Relaxed structures: YMn3Al4O12

In YMn3Al4O12, a fraction x of the Al atoms was replaced by Ga. Every composition used one cell of 20 atoms with 4 of these sites, and the atoms and the lattice relaxed.

YMn3Al4O12 (Im-3), spin-polarized, not the ground state, relaxed in PBEsol:
{"group": "Im-3", "cell": {"a": 7.159}, "sites": [["Al", "8c", 0.25, 0.25, 0.25], ["Mn", "6b", 0, 0, 0.5], ["O", "24g", 0, 0.3028, 0.179], ["Y", "2a", 0, 0, 0]]}

YMn3Al4O12 (Im-3), spin-polarized, not the ground state, relaxed in r2SCAN+rVV10:
{"group": "Im-3", "cell": {"a": 7.152}, "sites": [["Al", "8c", 0.25, 0.25, 0.25], ["Mn", "6b", 0, 0, 0.5], ["O", "24g", 0, 0.3025, 0.1806], ["Y", "2a", 0, 0, 0]]}

YMn3Al3GaO12 (R-3), spin-polarized, not the ground state, relaxed in PBEsol:
{"group": "R-3", "cell": {"a": 10.203, "c": 6.229}, "sites": [["Al", "9d", 0, 0.5, 0.5], ["Ga", "3b", 0, 0, 0.5], ["Mn", "9e", 0, 0.5, 0], ["O", "18f", 0.0182, 0.1642, 0.6831], ["O", "18f", 0.0416, 0.2612, 0.084], ["Y", "3a", 0, 0, 0]]}

YMn3Al3GaO12 (R-3), spin-polarized, not the ground state, relaxed in r2SCAN:
{"group": "R-3", "cell": {"a": 10.212, "c": 6.237}, "sites": [["Al", "9d", 0, 0.5, 0.5], ["Ga", "3b", 0, 0, 0.5], ["Mn", "9e", 0, 0.5, 0], ["O", "18f", 0.0194, 0.1647, 0.6822], ["O", "18f", 0.0411, 0.2614, 0.083], ["Y", "3a", 0, 0, 0]]}

YMn3Al3GaO12 (R-3), spin-polarized, not the ground state, relaxed in r2SCAN+rVV10:
{"group": "R-3", "cell": {"a": 10.19, "c": 6.223}, "sites": [["Al", "9d", 0, 0.5, 0.5], ["Ga", "3b", 0, 0, 0.5], ["Mn", "9e", 0, 0.5, 0], ["O", "18f", 0.0195, 0.1647, 0.6821], ["O", "18f", 0.0411, 0.2614, 0.0828], ["Y", "3a", 0, 0, 0]]}

YMn3Al2Ga2O12 (C2/m), spin-polarized, not the ground state, relaxed in PBEsol:
{"group": "C2/m", "cell": {"a": 10.237, "b": 7.253, "c": 7.253, "beta": 134.86}, "sites": [["Al", "4f", 0.25, 0.25, 0.5], ["Ga", "4e", 0.25, 0.25, 0], ["Mn", "2b", 0, 0.5, 0], ["Mn", "2c", 0, 0, 0.5], ["Mn", "2d", 0, 0.5, 0.5], ["O", "4i", 0.1742, 0, 0.8686], ["O", "4i", 0.1762, 0, 0.4799], ["O", "8j", 0.0062, 0.3047, 0.1815], ["O", "8j", 0.1951, 0.3246, 0.6896], ["Y", "2a", 0, 0, 0]]}

YMn3Al2Ga2O12 (C2/m), spin-polarized, not the ground state, relaxed in r2SCAN:
{"group": "C2/m", "cell": {"a": 10.251, "b": 7.261, "c": 7.261, "beta": 134.88}, "sites": [["Al", "4f", 0.25, 0.25, 0.5], ["Ga", "4e", 0.25, 0.25, 0], ["Mn", "2b", 0, 0.5, 0], ["Mn", "2c", 0, 0, 0.5], ["Mn", "2d", 0, 0.5, 0.5], ["O", "4i", 0.1761, 0, 0.8706], ["O", "4i", 0.1774, 0, 0.4807], ["O", "8j", 0.0062, 0.3044, 0.1829], ["O", "8j", 0.1954, 0.3231, 0.6899], ["Y", "2a", 0, 0, 0]]}

YMn3Al2Ga2O12 (C2/m), spin-polarized, not the ground state, relaxed in r2SCAN+rVV10:
{"group": "C2/m", "cell": {"a": 10.226, "b": 7.245, "c": 7.244, "beta": 134.88}, "sites": [["Al", "4f", 0.25, 0.25, 0.5], ["Ga", "4e", 0.25, 0.25, 0], ["Mn", "2b", 0, 0.5, 0], ["Mn", "2c", 0, 0, 0.5], ["Mn", "2d", 0, 0.5, 0.5], ["O", "4i", 0.1763, 0, 0.8708], ["O", "4i", 0.1775, 0, 0.4808], ["O", "8j", 0.0061, 0.3044, 0.183], ["O", "8j", 0.1955, 0.3229, 0.69], ["Y", "2a", 0, 0, 0]]}

YMn3AlGa3O12 (R-3), spin-polarized, not the ground state, relaxed in PBEsol:
{"group": "R-3", "cell": {"a": 10.312, "c": 6.338}, "sites": [["Al", "3b", 0, 0, 0.5], ["Ga", "9d", 0, 0.5, 0.5], ["Mn", "9e", 0, 0.5, 0], ["O", "18f", 0.0124, 0.8565, 0.6764], ["O", "18f", 0.0446, 0.7828, 0.0884], ["Y", "3a", 0, 0, 0]]}

YMn3AlGa3O12 (R-3), spin-polarized, not the ground state, relaxed in r2SCAN:
{"group": "R-3", "cell": {"a": 10.324, "c": 6.342}, "sites": [["Al", "3b", 0, 0, 0.5], ["Ga", "9d", 0, 0.5, 0.5], ["Mn", "9e", 0, 0.5, 0], ["O", "18f", 0.0134, 0.8572, 0.6758], ["O", "18f", 0.0439, 0.7817, 0.0871], ["Y", "3a", 0, 0, 0]]}

YMn3AlGa3O12 (R-3), spin-polarized, not the ground state, relaxed in r2SCAN+rVV10:
{"group": "R-3", "cell": {"a": 10.299, "c": 6.327}, "sites": [["Al", "3b", 0, 0, 0.5], ["Ga", "9d", 0, 0.5, 0.5], ["Mn", "9e", 0, 0.5, 0], ["O", "18f", 0.0136, 0.8573, 0.6758], ["O", "18f", 0.0439, 0.7816, 0.087], ["Y", "3a", 0, 0, 0]]}

YMn3Ga4O12 (Im-3), spin-polarized, not the ground state, relaxed in PBEsol:
{"group": "Im-3", "cell": {"a": 7.346}, "sites": [["Ga", "8c", 0.25, 0.25, 0.25], ["Mn", "6b", 0, 0, 0.5], ["O", "24g", 0, 0.3065, 0.172], ["Y", "2a", 0, 0, 0]]}

YMn3Ga4O12 (Im-3), spin-polarized, not the ground state, relaxed in r2SCAN:
{"group": "Im-3", "cell": {"a": 7.353}, "sites": [["Ga", "8c", 0.25, 0.25, 0.25], ["Mn", "6b", 0, 0, 0.5], ["O", "24g", 0, 0.3062, 0.1735], ["Y", "2a", 0, 0, 0]]}

YMn3Ga4O12 (Im-3), spin-polarized, not the ground state, relaxed in r2SCAN+rVV10:
{"group": "Im-3", "cell": {"a": 7.335}, "sites": [["Ga", "8c", 0.25, 0.25, 0.25], ["Mn", "6b", 0, 0, 0.5], ["O", "24g", 0, 0.3061, 0.1737], ["Y", "2a", 0, 0, 0]]}
